Relaxed structures: YTaO4

In YTaO4, one Y atom in 4 was replaced by Nb, Sn or Pb. All runs used one cell of 24 atoms, in which the atoms and the lattice relaxed.

Nb substituting for Y in YTaO4 (P2/c), 1 in 4, spin-polarized, relaxed in r2SCAN:
24
Lattice="4.4988 0 5.2316 -5.0807 5.4682 -0.0095 -5.0807 -5.4682 -0.0095" pbc="T T T"
O -6.434 -3.091 0.005
O -3.69 -2.375 -0.001
O -3.676 3.131 0.046
O -3.886 0.498 0.442
O -8.95 0.472 0.515
Ta -2.686 -3.78 1.301
Y -5.237 -1.27 1.281
Y -0.135 -1.27 1.321
Ta -2.686 1.682 1.301
O -6.583 0.472 2.067
O -1.486 0.498 2.159
O -1.681 -2.375 2.602
O -4.019 2.377 2.587
O -1.695 3.131 2.556
O -4.032 -3.124 2.653
O -4.152 -0.459 3.099
O 0.899 -0.451 3.182
Ta -3.003 -1.682 3.915
Nb -0.436 1.124 3.917
Y -5.517 1.271 3.907
Ta -2.951 3.786 3.909
O -1.772 -0.451 4.651
O 3.279 -0.459 4.734
O -1.922 2.344 5.17

Nb substituting for Y in YTaO4 (P2/c), 1 in 4, spin-polarized, relaxed in PBEsol:
24
Lattice="4.4595 0 5.1877 -5.0608 5.3911 0.0116 -5.0608 -5.3911 0.0116" pbc="T T T"
O -6.402 -3.008 0.062
O -8.91 0.42 0.538
O -3.899 0.465 0.453
Ta -2.681 -3.735 1.306
Y -5.225 -1.262 1.295
Y -0.137 -1.262 1.316
Ta -2.681 1.645 1.306
O -6.573 0.42 2.097
O -1.462 0.465 2.158
O -4.04 -3.065 2.627
O -1.672 -2.366 2.622
O -4.02 2.383 2.561
O -1.657 3.03 2.609
O -4.137 -0.408 3.083
O 0.856 -0.4 3.189
Ta -3.005 -1.65 3.906
Nb -0.451 1.141 3.899
Y -5.512 1.265 3.911
Ta -2.958 3.741 3.905
O -1.758 -0.4 4.61
O 3.235 -0.408 4.716
O 0.77 -2.366 5.177
O -1.923 2.326 5.183
O 0.755 3.03 5.19

Nb substituting for Y in YTaO4 (P2/c), 1 in 4, spin-polarized, relaxed in r2SCAN+rVV10:
24
Lattice="4.4871 0 5.2172 -5.0738 5.3992 -0.0041 -5.0738 -5.3992 -0.0041" pbc="T T T"
O -6.424 -3.027 0.046
O -3.878 0.454 0.44
O -8.925 0.43 0.506
Ta -2.684 -3.749 1.301
Y -5.229 -1.269 1.288
Y -0.138 -1.269 1.315
Ta -2.684 1.632 1.301
O -6.59 0.43 2.088
O -1.489 0.454 2.162
O -4.033 -3.055 2.608
O -1.669 -2.365 2.636
O -4.017 2.373 2.552
O -1.663 3.039 2.614
O -4.136 -0.416 3.085
O 0.901 -0.408 3.161
Ta -2.998 -1.641 3.912
Nb -0.44 1.165 3.91
Y -5.514 1.272 3.906
Ta -2.955 3.758 3.903
O -1.781 -0.408 4.658
O 3.256 -0.416 4.734
O 0.789 -2.365 5.184
O -1.921 2.344 5.208
O 0.783 3.039 5.206

Sn substituting for Y in YTaO4 (P2/c), 1 in 4, spin-polarized, relaxed in r2SCAN:
24
Lattice="4.5256 0 5.2607 -5.1122 5.5409 -0.0084 -5.1122 -5.5409 -0.0084" pbc="T T T"
O -3.725 -2.388 0.021
O -3.646 3.247 0.099
O -9.022 0.515 0.535
O -3.897 0.534 0.498
Ta -2.703 -3.82 1.309
Y -5.255 -1.283 1.323
Y -0.15 -1.283 1.295
Ta -2.703 1.767 1.309
O -6.608 0.515 2.066
O -1.509 0.534 2.12
O -1.759 3.247 2.519
O -1.681 -2.388 2.597
O -4.033 2.378 2.646
O -4.011 -3.155 2.673
O -4.178 -0.498 3.155
O 0.873 -0.521 3.188
Ta -3.014 -1.731 3.932
Sn -0.44 1.035 3.939
Y -5.552 1.28 3.931
Ta -2.978 3.81 3.938
O -1.753 -0.521 4.69
O 3.299 -0.498 4.724
O -1.959 -3.163 5.224
O -1.981 2.386 5.197

Sn substituting for Y in YTaO4 (P2/c), 1 in 4, spin-polarized, relaxed in PBEsol (doubtful):
24
Lattice="4.5063 0 5.2318 -5.0982 5.4913 -0.0015 -5.0982 -5.4913 -0.0015" pbc="T T T"
O -3.719 -2.384 0.008
O -3.665 3.179 0.065
O -8.999 0.484 0.536
O -3.878 0.5 0.495
Ta -2.697 -3.799 1.307
Y -5.241 -1.282 1.323
Y -0.153 -1.282 1.291
Ta -2.697 1.747 1.307
O -6.592 0.484 2.075
O -1.516 0.5 2.118
O -1.729 3.179 2.548
O -4.018 -3.114 2.644
O -1.675 -2.384 2.605
O -4.04 2.38 2.619
O -4.177 -0.471 3.139
O 0.878 -0.492 3.153
Ta -3.006 -1.701 3.92
Sn -0.444 1.085 3.923
Y -5.542 1.278 3.921
Ta -2.98 3.791 3.924
O -1.766 -0.492 4.692
O 3.289 -0.471 4.706
O -1.946 -3.111 5.225
O -1.968 2.378 5.199

Sn substituting for Y in YTaO4 (P2/c), 1 in 4, spin-polarized, relaxed in r2SCAN+rVV10:
24
Lattice="4.5115 0 5.2431 -5.1057 5.4978 -0.0002 -5.1057 -5.4978 -0.0002" pbc="T T T"
O -3.729 -2.383 0.005
O -3.644 3.213 0.093
O -9.008 0.494 0.546
O -3.898 0.51 0.505
Ta -2.701 -3.796 1.311
Y -5.25 -1.286 1.33
Y -0.153 -1.286 1.291
Ta -2.701 1.74 1.311
O -6.606 0.494 2.075
O -1.505 0.51 2.116
O -1.759 3.213 2.528
O -1.673 -2.383 2.616
O -4.037 2.37 2.63
O -4.016 -3.111 2.652
O -4.172 -0.471 3.151
O 0.868 -0.5 3.177
Ta -3.019 -1.711 3.93
Sn -0.446 1.027 3.932
Y -5.551 1.282 3.932
Ta -2.978 3.786 3.934
O -1.759 -0.5 4.687
O 3.281 -0.471 4.713
O -1.96 -3.128 5.234
O -1.981 2.387 5.212

Pb substituting for Y in YTaO4 (P2/c), 1 in 4, relaxed in r2SCAN:
24
Lattice="4.5513 0 5.2844 -5.1361 5.5655 -0.0128 -5.1361 -5.5655 -0.0128" pbc="T T T"
O -3.744 -2.395 -0.007
O -6.544 2.438 -0.013
O -3.692 3.213 0.064
O -9.058 0.525 0.52
O -3.873 0.485 0.544
Ta -2.714 -3.849 1.311
Y -5.266 -1.289 1.33
Y -0.163 -1.289 1.293
Ta -2.714 1.768 1.311
O -6.642 0.525 2.077
O -1.555 0.485 2.079
O -4.021 -3.128 2.623
O -1.685 -2.395 2.63
O -1.737 3.213 2.559
O -4.039 2.38 2.651
O 0.946 -0.537 3.127
O -4.208 -0.513 3.183
Y -5.575 1.285 3.941
Ta -3.005 3.842 3.938
Ta -3.008 -1.723 3.957
Pb -0.439 1.196 3.954
O 3.331 -0.513 4.725
O -1.824 -0.537 4.78
O -1.974 -3.185 5.243

Pb substituting for Y in YTaO4 (P2/c), 1 in 4, relaxed in PBEsol:
24
Lattice="4.5285 0 5.2543 -5.1245 5.5165 -0.0006 -5.1245 -5.5165 -0.0006" pbc="T T T"
O -6.525 2.435 0.022
O -3.695 3.166 0.051
O -9.045 0.498 0.536
O -3.865 0.455 0.552
Ta -2.711 -3.821 1.313
Y -5.258 -1.287 1.339
Y -0.164 -1.287 1.287
Ta -2.711 1.748 1.313
O -6.627 0.498 2.089
O -1.558 0.455 2.075
O -4.022 -3.082 2.604
O -1.676 -2.392 2.642
O -4.048 2.377 2.633
O -1.728 3.166 2.575
O 0.938 -0.51 3.103
O -4.211 -0.488 3.178
Ta -3.009 -1.703 3.948
Pb -0.447 1.2 3.94
Y -5.572 1.285 3.94
Ta -3.01 3.814 3.932
O 3.317 -0.488 4.702
O -1.832 -0.51 4.777
O -1.971 -3.139 5.247
O 0.782 -2.392 5.239

Pb substituting for Y in YTaO4 (P2/c), 1 in 4, relaxed in r2SCAN+rVV10:
24
Lattice="4.536 0 5.2677 -5.1265 5.5127 -0.0062 -5.1265 -5.5127 -0.0062" pbc="T T T"
O -6.502 -3.137 -0.006
O -6.525 2.427 0.018
O -3.694 3.164 0.042
O -9.039 0.495 0.524
O -3.862 0.457 0.537
Ta -2.711 -3.825 1.312
Y -5.26 -1.29 1.331
Y -0.162 -1.29 1.294
Ta -2.711 1.739 1.312
O -6.636 0.495 2.088
O -1.559 0.457 2.088
O -4.023 -3.086 2.6
O -4.046 2.375 2.624
O -1.728 3.164 2.582
O -1.676 -2.39 2.651
O 0.948 -0.504 3.113
O -4.201 -0.486 3.173
Pb -0.443 1.203 3.946
Y -5.569 1.286 3.94
Ta -3.005 3.818 3.936
Ta -3.007 -1.695 3.951
O 3.316 -0.486 4.72
O -1.834 -0.504 4.779
O 0.791 -2.39 5.241
